Relaxed structures: Hg3Mg5S7Se

Biaxial strain was applied to Hg3Mg5S7Se in the (0001) plane. Positive strain is tensile. Indices refer to the conventional cell of the ordered crystal (P3m1). The atoms and the rest of the lattice relaxed, so that the only stress is the imposed one.

Hg3Mg5S7Se (P3m1), -2% biaxial strain in the (0001) plane, relaxed in r2SCAN (VASP):
{"group": "P3m1", "cell": {"a": 4.03, "c": 27.068}, "sites": [["Hg", "1a", 0, 0, 0.8689], ["Hg", "1b", "1/3", "2/3", 0.2603], ["Hg", "1c", "2/3", "1/3", 0.1289], ["Mg", "1a", 0, 0, 0.3826], ["Mg", "1b", "1/3", "2/3", 0.0011], ["Mg", "1b", "1/3", "2/3", 0.502], ["Mg", "1b", "1/3", "2/3", 0.7411], ["Mg", "1c", "2/3", "1/3", 0.6221], ["S", "1a", 0, 0, 0.4728], ["S", "1b", "1/3", "2/3", 0.0912], ["S", "1b", "1/3", "2/3", 0.3544], ["S", "1b", "1/3", "2/3", 0.5923], ["S", "1b", "1/3", "2/3", 0.8312], ["S", "1c", "2/3", "1/3", 0.2226], ["S", "1c", "2/3", "1/3", 0.7122], ["Se", "1a", 0, 0, 0.9665]]}

Hg3Mg5S7Se (P3m1), -2% biaxial strain in the (0001) plane, relaxed in PBEsol (VASP):
{"group": "P3m1", "cell": {"a": 4.022, "c": 26.907}, "sites": [["Hg", "1a", 0, 0, 0.8687], ["Hg", "1b", "1/3", "2/3", 0.2592], ["Hg", "1c", "2/3", "1/3", 0.1289], ["Mg", "1a", 0, 0, 0.3816], ["Mg", "1b", "1/3", "2/3", 0.0017], ["Mg", "1b", "1/3", "2/3", 0.5015], ["Mg", "1b", "1/3", "2/3", 0.7416], ["Mg", "1c", "2/3", "1/3", 0.6222], ["S", "1a", 0, 0, 0.4723], ["S", "1b", "1/3", "2/3", 0.0925], ["S", "1b", "1/3", "2/3", 0.3533], ["S", "1b", "1/3", "2/3", 0.5924], ["S", "1b", "1/3", "2/3", 0.8324], ["S", "1c", "2/3", "1/3", 0.2226], ["S", "1c", "2/3", "1/3", 0.7128], ["Se", "1a", 0, 0, 0.9663]]}

Hg3Mg5S7Se (P3m1), -1% biaxial strain in the (0001) plane, relaxed in r2SCAN (VASP):
{"group": "P3m1", "cell": {"a": 4.071, "c": 26.823}, "sites": [["Hg", "1a", 0, 0, 0.8681], ["Hg", "1b", "1/3", "2/3", 0.2595], ["Hg", "1c", "2/3", "1/3", 0.128], ["Mg", "1a", 0, 0, 0.3822], ["Mg", "1b", "1/3", "2/3", 0.0006], ["Mg", "1b", "1/3", "2/3", 0.5015], ["Mg", "1b", "1/3", "2/3", 0.7406], ["Mg", "1c", "2/3", "1/3", 0.6218], ["S", "1a", 0, 0, 0.4734], ["S", "1b", "1/3", "2/3", 0.0918], ["S", "1b", "1/3", "2/3", 0.3549], ["S", "1b", "1/3", "2/3", 0.5929], ["S", "1b", "1/3", "2/3", 0.8317], ["S", "1c", "2/3", "1/3", 0.223], ["S", "1c", "2/3", "1/3", 0.7128], ["Se", "1a", 0, 0, 0.967]]}

Hg3Mg5S7Se (P3m1), -1% biaxial strain in the (0001) plane, relaxed in PBEsol (VASP):
{"group": "P3m1", "cell": {"a": 4.063, "c": 26.645}, "sites": [["Hg", "1a", 0, 0, 0.8679], ["Hg", "1b", "1/3", "2/3", 0.2585], ["Hg", "1c", "2/3", "1/3", 0.128], ["Mg", "1a", 0, 0, 0.3813], ["Mg", "1b", "1/3", "2/3", 0.0012], ["Mg", "1b", "1/3", "2/3", 0.501], ["Mg", "1b", "1/3", "2/3", 0.741], ["Mg", "1c", "2/3", "1/3", 0.6218], ["S", "1a", 0, 0, 0.473], ["S", "1b", "1/3", "2/3", 0.0931], ["S", "1b", "1/3", "2/3", 0.354], ["S", "1b", "1/3", "2/3", 0.593], ["S", "1b", "1/3", "2/3", 0.8329], ["S", "1c", "2/3", "1/3", 0.2231], ["S", "1c", "2/3", "1/3", 0.7134], ["Se", "1a", 0, 0, 0.9668]]}

Hg3Mg5S7Se (P3m1), +1% biaxial strain in the (0001) plane, relaxed in r2SCAN (VASP):
{"group": "P3m1", "cell": {"a": 4.153, "c": 26.33}, "sites": [["Hg", "1a", 0, 0, 0.8664], ["Hg", "1b", "1/3", "2/3", 0.2579], ["Hg", "1c", "2/3", "1/3", 0.1263], ["Mg", "1a", 0, 0, 0.3816], ["Mg", "1b", "1/3", "2/3", 0.5007], ["Mg", "1b", "1/3", "2/3", 0.7395], ["Mg", "1b", "1/3", "2/3", 0.9996], ["Mg", "1c", "2/3", "1/3", 0.6213], ["S", "1a", 0, 0, 0.4746], ["S", "1b", "1/3", "2/3", 0.0929], ["S", "1b", "1/3", "2/3", 0.3561], ["S", "1b", "1/3", "2/3", 0.5941], ["S", "1b", "1/3", "2/3", 0.8327], ["S", "1c", "2/3", "1/3", 0.224], ["S", "1c", "2/3", "1/3", 0.7141], ["Se", "1a", 0, 0, 0.9682]]}

Hg3Mg5S7Se (P3m1), +1% biaxial strain in the (0001) plane, relaxed in PBEsol (VASP):
{"group": "P3m1", "cell": {"a": 4.145, "c": 26.116}, "sites": [["Hg", "1a", 0, 0, 0.8661], ["Hg", "1b", "1/3", "2/3", 0.2572], ["Hg", "1c", "2/3", "1/3", 0.1262], ["Mg", "1a", 0, 0, 0.3808], ["Mg", "1b", "1/3", "2/3", 0.0001], ["Mg", "1b", "1/3", "2/3", 0.5001], ["Mg", "1b", "1/3", "2/3", 0.7397], ["Mg", "1c", "2/3", "1/3", 0.6211], ["S", "1a", 0, 0, 0.4744], ["S", "1b", "1/3", "2/3", 0.0942], ["S", "1b", "1/3", "2/3", 0.3554], ["S", "1b", "1/3", "2/3", 0.5942], ["S", "1b", "1/3", "2/3", 0.8337], ["S", "1c", "2/3", "1/3", 0.2242], ["S", "1c", "2/3", "1/3", 0.7146], ["Se", "1a", 0, 0, 0.968]]}

Hg3Mg5S7Se (P3m1), +2% biaxial strain in the (0001) plane, relaxed in r2SCAN (VASP):
{"group": "P3m1", "cell": {"a": 4.194, "c": 26.083}, "sites": [["Hg", "1a", 0, 0, 0.8656], ["Hg", "1b", "1/3", "2/3", 0.2572], ["Hg", "1c", "2/3", "1/3", 0.1254], ["Mg", "1a", 0, 0, 0.3814], ["Mg", "1b", "1/3", "2/3", 0.5003], ["Mg", "1b", "1/3", "2/3", 0.7389], ["Mg", "1b", "1/3", "2/3", 0.9991], ["Mg", "1c", "2/3", "1/3", 0.621], ["S", "1a", 0, 0, 0.4752], ["S", "1b", "1/3", "2/3", 0.0934], ["S", "1b", "1/3", "2/3", 0.3567], ["S", "1b", "1/3", "2/3", 0.5947], ["S", "1b", "1/3", "2/3", 0.8331], ["S", "1c", "2/3", "1/3", 0.2245], ["S", "1c", "2/3", "1/3", 0.7147], ["Se", "1a", 0, 0, 0.9687]]}

Hg3Mg5S7Se (P3m1), +2% biaxial strain in the (0001) plane, relaxed in PBEsol (VASP):
{"group": "P3m1", "cell": {"a": 4.186, "c": 25.847}, "sites": [["Hg", "1a", 0, 0, 0.8652], ["Hg", "1b", "1/3", "2/3", 0.2566], ["Hg", "1c", "2/3", "1/3", 0.1253], ["Mg", "1a", 0, 0, 0.3806], ["Mg", "1b", "1/3", "2/3", 0.4996], ["Mg", "1b", "1/3", "2/3", 0.7389], ["Mg", "1b", "1/3", "2/3", 0.9994], ["Mg", "1c", "2/3", "1/3", 0.6208], ["S", "1a", 0, 0, 0.4752], ["S", "1b", "1/3", "2/3", 0.0947], ["S", "1b", "1/3", "2/3", 0.3563], ["S", "1b", "1/3", "2/3", 0.5949], ["S", "1b", "1/3", "2/3", 0.8341], ["S", "1c", "2/3", "1/3", 0.2248], ["S", "1c", "2/3", "1/3", 0.7152], ["Se", "1a", 0, 0, 0.9685]]}

Hg3Mg5S7Se (P3m1), +2% biaxial strain in the (0001) plane, other dimensions held, relaxed in r2SCAN (VASP):
{"group": "P3m1", "cell": {"a": 4.194, "c": 26.578}, "sites": [["Hg", "1a", 0, 0, 0.8666], ["Hg", "1b", "1/3", "2/3", 0.2575], ["Hg", "1c", "2/3", "1/3", 0.1262], ["Mg", "1a", 0, 0, 0.3815], ["Mg", "1b", "1/3", "2/3", 0.5008], ["Mg", "1b", "1/3", "2/3", 0.74], ["Mg", "1b", "1/3", "2/3", 0.9997], ["Mg", "1c", "2/3", "1/3", 0.6215], ["S", "1a", 0, 0, 0.4743], ["S", "1b", "1/3", "2/3", 0.093], ["S", "1b", "1/3", "2/3", 0.3556], ["S", "1b", "1/3", "2/3", 0.594], ["S", "1b", "1/3", "2/3", 0.8331], ["S", "1c", "2/3", "1/3", 0.2239], ["S", "1c", "2/3", "1/3", 0.7141], ["Se", "1a", 0, 0, 0.9683]]}

Hg3Mg5S7Se (P3m1), +2% biaxial strain in the (0001) plane, other dimensions held, relaxed in PBEsol (VASP):
{"group": "P3m1", "cell": {"a": 4.186, "c": 26.381}, "sites": [["Hg", "1a", 0, 0, 0.8664], ["Hg", "1b", "1/3", "2/3", 0.2568], ["Hg", "1c", "2/3", "1/3", 0.1262], ["Mg", "1a", 0, 0, 0.3805], ["Mg", "1b", "1/3", "2/3", 0.0003], ["Mg", "1b", "1/3", "2/3", 0.5001], ["Mg", "1b", "1/3", "2/3", 0.7402], ["Mg", "1c", "2/3", "1/3", 0.6213], ["S", "1a", 0, 0, 0.474], ["S", "1b", "1/3", "2/3", 0.0943], ["S", "1b", "1/3", "2/3", 0.3548], ["S", "1b", "1/3", "2/3", 0.5941], ["S", "1b", "1/3", "2/3", 0.8341], ["S", "1c", "2/3", "1/3", 0.2241], ["S", "1c", "2/3", "1/3", 0.7146], ["Se", "1a", 0, 0, 0.9681]]}
